Relaxed structures: Sb4Se3Te3

In Sb4Se3Te3, every Sb atom was replaced by Sc or Bi. Each began in the structure of Sb4Se3Te3, and the atoms and the lattice relaxed within its symmetry.

Sc4Se3Te3 (P2/m), relaxed in PBE+D3(BJ) (VASP):
{"group": "P2/m", "cell": {"a": 6.841, "b": 3.947, "c": 9.844, "beta": 102.57}, "sites": [["Sc", "2m", 0.3804, 0, 0.1939], ["Sc", "2n", 0.0958, 0.5, 0.816], ["Se", "1a", 0, 0, 0], ["Se", "2n", 0.2689, 0.5, 0.3317], ["Te", "1e", 0.5, 0.5, 0], ["Te", "2m", 0.222, 0, 0.6489]]}
